Zn3N2 (Fmmm)

Zn3N2 was modelled from Mn3N2 (I4/mmm) by replacing Mn by Zn.

We optimised the atoms and lattice with plane-wave r2SCAN in VASP, keeping the symmetry. For comparison we relaxed it with PBEsol (VASP) and the machine-learned potential PET-MAD-S 1.6.

Computing times, on virtual CPUs of a shared Intel Xeon server
Method | k-points | One run
r2SCAN (VASP) | 12×12×12 | not given
r2SCAN (GPAW) | 12×12×12 | 36 min on 8 CPUs
PBEsol (VASP) | 12×12×12 | not given
MGGAC (VASP) | 12×12×12 | not given
r2SCAN+D4 (VASP) | 12×12×12 | not given
HSE06 (VASP) | 10×10×10 | not given
PET-MAD-S 1.6 | n/a | under 1 s on 1 CPU
One run is the wall time to compute the 5-atom cell from scratch, at fixed geometry with those k-points, plus any analysis of its bands, orbitals and charges, which differs between methods. HSE06 (VASP) takes its exact exchange from every second k-point along each axis.

To within 0.02 Å, the relaxed crystal has the higher symmetry I4/mmm. In a test of crystals so near a higher symmetry, about one in twenty had stopped over 1 meV per atom short of its minimum. The density of states is a broadened average over interpolated bands, and can be 20% or more from the value at the Fermi level itself.

The crystal is orthorhombic, Fmmm (No. 69), with a = 4.367 Å, b = 4.375 Å, c = 12.217 Å. Its sites are N 8i (0, 0, 0.1506); Zn 4a (0, 0, 0), 8i (0, 0, 0.3261).

Property | r2SCAN | PBEsol | PET-MAD-S 1.6
Formation energy (eV/atom) | 0.163 | 0.217 | 0.104
Volume per atom (Å³) | 11.67 | 11.52 | 11.53
Bulk modulus (GPa) | n/a | 135 | 143
Density of states at E_F (states/eV per atom) | 0.06 | 0.10 | n/a
Shear modulus (GPa) | n/a | 27 | 46
Highest phonon at Γ (cm⁻¹) | n/a | 668 | 718

It has no band gap in r2SCAN, and the states at the Fermi level are mainly N p and Zn d.

A sample of this composition has been made, with a cell that fits Ia-3 (quoted by Friedrich et al., 2011).

At 0 K, PBEsol finds no imaginary vibration at the zone centre, though PET-MAD-S 1.6 finds it unstable, with imaginary vibration in a supercell of 20 atoms (down to 287i cm⁻¹). In r2SCAN it is unstable against its elements.